Relaxed structures: Mo4S3Te5

In Mo4S3Te5, a fraction x of the S atoms was replaced by Se. Every composition used one cell of 12 atoms with 3 of these sites, and the atoms and the lattice relaxed.

Mo4S3Te5 (Cm), relaxed in r2SCAN+rVV10 (VASP):
{"group": "Cm", "cell": {"a": 28.018, "b": 3.4, "c": 5.881, "beta": 102.0}, "sites": [["Mo", "2a", 0.1153, 0.5, 0.9504], ["Mo", "2a", 0.1154, 0, 0.4496], ["Mo", "2a", 0.382, 0, 0.0565], ["Mo", "2a", 0.3822, 0.5, 0.538], ["S", "2a", 0.0622, 0.5, 0.2316], ["S", "2a", 0.0624, 0, 0.7301], ["S", "2a", 0.4352, 0.5, 0.2659], ["Te", "2a", 0.1837, 0, 0.8511], ["Te", "2a", 0.1839, 0.5, 0.3514], ["Te", "2a", 0.3122, 0.5, 0.1435], ["Te", "2a", 0.3159, 0, 0.6496], ["Te", "2a", 0.4495, 0, 0.7823]]}

Mo4S3Te5 (Cm), relaxed in rev-vdW-DF2 (Quantum ESPRESSO):
{"group": "Cm", "cell": {"a": 27.881, "b": 3.401, "c": 5.881, "beta": 102.09}, "sites": [["Mo", "2a", 0.1154, 0.5, 0.9502], ["Mo", "2a", 0.1155, 0, 0.4492], ["Mo", "2a", 0.3819, 0, 0.0572], ["Mo", "2a", 0.382, 0.5, 0.5375], ["S", "2a", 0.0617, 0.5, 0.2307], ["S", "2a", 0.0619, 0, 0.7292], ["S", "2a", 0.4357, 0.5, 0.2668], ["Te", "2a", 0.1851, 0, 0.8523], ["Te", "2a", 0.1854, 0.5, 0.3527], ["Te", "2a", 0.3107, 0.5, 0.142], ["Te", "2a", 0.3145, 0, 0.6484], ["Te", "2a", 0.4504, 0, 0.7836]]}

Mo4S3Te5 (Cm), relaxed in LDA (SIESTA):
{"group": "Cm", "cell": {"a": 27.107, "b": 3.354, "c": 5.795, "beta": 102.27}, "sites": [["Mo", "2a", 0.1182, 0, 0.4621], ["Mo", "2a", 0.1183, 0.5, 0.9435], ["Mo", "2a", 0.3845, 0.5, 0.5508], ["Mo", "2a", 0.3846, 0, 0.0495], ["S", "2a", 0.0632, 0, 0.7322], ["S", "2a", 0.4392, 0.5, 0.2718], ["S", "2a", 0.4395, 0, 0.7705], ["Te", "2a", 0.0481, 0.5, 0.2151], ["Te", "2a", 0.1875, 0.5, 0.3539], ["Te", "2a", 0.191, 0, 0.8596], ["Te", "2a", 0.3128, 0, 0.6451], ["Te", "2a", 0.3131, 0.5, 0.1458]]}

Mo4SeS2Te5 (Cm), relaxed in rev-vdW-DF2 (Quantum ESPRESSO) (doubtful: two programs disagree under rev-vdW-DF2):
{"group": "Cm", "cell": {"a": 27.861, "b": 3.42, "c": 5.909, "beta": 100.83}, "sites": [["Mo", "2a", 0.1183, 0, 0.4762], ["Mo", "2a", 0.1185, 0.5, 0.9567], ["Mo", "2a", 0.383, 0, 0.0389], ["Mo", "2a", 0.3832, 0.5, 0.5314], ["S", "2a", 0.0652, 0, 0.7533], ["S", "2a", 0.436, 0.5, 0.2486], ["Se", "2a", 0.4427, 0, 0.754], ["Te", "2a", 0.0504, 0.5, 0.2383], ["Te", "2a", 0.1854, 0.5, 0.358], ["Te", "2a", 0.1891, 0, 0.8637], ["Te", "2a", 0.3133, 0.5, 0.1396], ["Te", "2a", 0.3148, 0, 0.6413]]}

Mo4SeS2Te5 (Cm), relaxed in LDA (SIESTA):
{"group": "Cm", "cell": {"a": 27.095, "b": 3.374, "c": 5.825, "beta": 101.09}, "sites": [["Mo", "2a", 0.1185, 0, 0.4748], ["Mo", "2a", 0.1186, 0.5, 0.9564], ["Mo", "2a", 0.3829, 0, 0.0399], ["Mo", "2a", 0.3831, 0.5, 0.5321], ["S", "2a", 0.0641, 0, 0.7511], ["S", "2a", 0.437, 0.5, 0.2507], ["Se", "2a", 0.4445, 0, 0.757], ["Te", "2a", 0.0489, 0.5, 0.2357], ["Te", "2a", 0.1873, 0.5, 0.3596], ["Te", "2a", 0.1908, 0, 0.8646], ["Te", "2a", 0.3115, 0.5, 0.1385], ["Te", "2a", 0.313, 0, 0.6397]]}

Mo4Se2STe5 (Cm), relaxed in rev-vdW-DF2 (Quantum ESPRESSO):
{"group": "Cm", "cell": {"a": 28.014, "b": 3.437, "c": 5.95, "beta": 101.6}, "sites": [["Mo", "2a", 0.1201, 0, 0.7869], ["Mo", "2a", 0.1201, 0.5, 0.2995], ["Mo", "2a", 0.3824, 0.5, 0.2037], ["Mo", "2a", 0.3828, 0, 0.7148], ["S", "2a", 0.4355, 0, 0.0937], ["Se", "2a", 0.0609, 0, 0.4032], ["Se", "2a", 0.4413, 0.5, 0.5968], ["Te", "2a", 0.0527, 0.5, 0.8975], ["Te", "2a", 0.187, 0.5, 0.0242], ["Te", "2a", 0.1893, 0, 0.5244], ["Te", "2a", 0.3129, 0, 0.977], ["Te", "2a", 0.315, 0.5, 0.4783]]}

Mo4Se2STe5 (Cm), relaxed in LDA (SIESTA):
{"group": "Cm", "cell": {"a": 27.237, "b": 3.392, "c": 5.87, "beta": 101.73}, "sites": [["Mo", "2a", 0.1204, 0, 0.7881], ["Mo", "2a", 0.1204, 0.5, 0.2995], ["Mo", "2a", 0.3822, 0.5, 0.2028], ["Mo", "2a", 0.3825, 0, 0.7149], ["S", "2a", 0.4364, 0, 0.094], ["Se", "2a", 0.0593, 0, 0.4021], ["Se", "2a", 0.4429, 0.5, 0.598], ["Te", "2a", 0.0515, 0.5, 0.8968], ["Te", "2a", 0.189, 0.5, 0.0261], ["Te", "2a", 0.1911, 0, 0.5261], ["Te", "2a", 0.3111, 0, 0.9752], ["Te", "2a", 0.3132, 0.5, 0.4766]]}

Mo4Se3Te5 (Cm), relaxed in r2SCAN+rVV10 (VASP):
{"group": "Cm", "cell": {"a": 28.361, "b": 3.455, "c": 5.982, "beta": 102.16}, "sites": [["Mo", "2a", 0.1203, 0.5, 0.9483], ["Mo", "2a", 0.1203, 0, 0.4598], ["Mo", "2a", 0.3811, 0.5, 0.5478], ["Mo", "2a", 0.3813, 0, 0.0472], ["Se", "2a", 0.0623, 0, 0.7298], ["Se", "2a", 0.4387, 0.5, 0.2725], ["Se", "2a", 0.4389, 0, 0.7709], ["Te", "2a", 0.0546, 0.5, 0.2211], ["Te", "2a", 0.1855, 0.5, 0.3515], ["Te", "2a", 0.1876, 0, 0.8556], ["Te", "2a", 0.3146, 0, 0.6478], ["Te", "2a", 0.3148, 0.5, 0.1477]]}

Mo4Se3Te5 (Cm), relaxed in rev-vdW-DF2 (Quantum ESPRESSO):
{"group": "Cm", "cell": {"a": 28.195, "b": 3.455, "c": 5.982, "beta": 102.22}, "sites": [["Mo", "2a", 0.1205, 0.5, 0.9477], ["Mo", "2a", 0.1205, 0, 0.4603], ["Mo", "2a", 0.381, 0.5, 0.548], ["Mo", "2a", 0.3812, 0, 0.0473], ["Se", "2a", 0.0618, 0, 0.729], ["Se", "2a", 0.4393, 0.5, 0.2734], ["Se", "2a", 0.4395, 0, 0.7716], ["Te", "2a", 0.0537, 0.5, 0.2199], ["Te", "2a", 0.1869, 0.5, 0.3526], ["Te", "2a", 0.1891, 0, 0.8568], ["Te", "2a", 0.3132, 0, 0.6467], ["Te", "2a", 0.3134, 0.5, 0.1466]]}

Mo4Se3Te5 (Cm), relaxed in LDA (SIESTA):
{"group": "Cm", "cell": {"a": 27.392, "b": 3.411, "c": 5.904, "beta": 102.45}, "sites": [["Mo", "2a", 0.119, 0.5, 0.9531], ["Mo", "2a", 0.1192, 0, 0.4521], ["Mo", "2a", 0.3793, 0.5, 0.5401], ["Mo", "2a", 0.3794, 0, 0.0515], ["Se", "2a", 0.0588, 0.5, 0.2266], ["Se", "2a", 0.059, 0, 0.7248], ["Se", "2a", 0.4401, 0.5, 0.273], ["Te", "2a", 0.1884, 0, 0.8553], ["Te", "2a", 0.1887, 0.5, 0.3554], ["Te", "2a", 0.3093, 0.5, 0.1413], ["Te", "2a", 0.3112, 0, 0.6454], ["Te", "2a", 0.4477, 0, 0.7814]]}
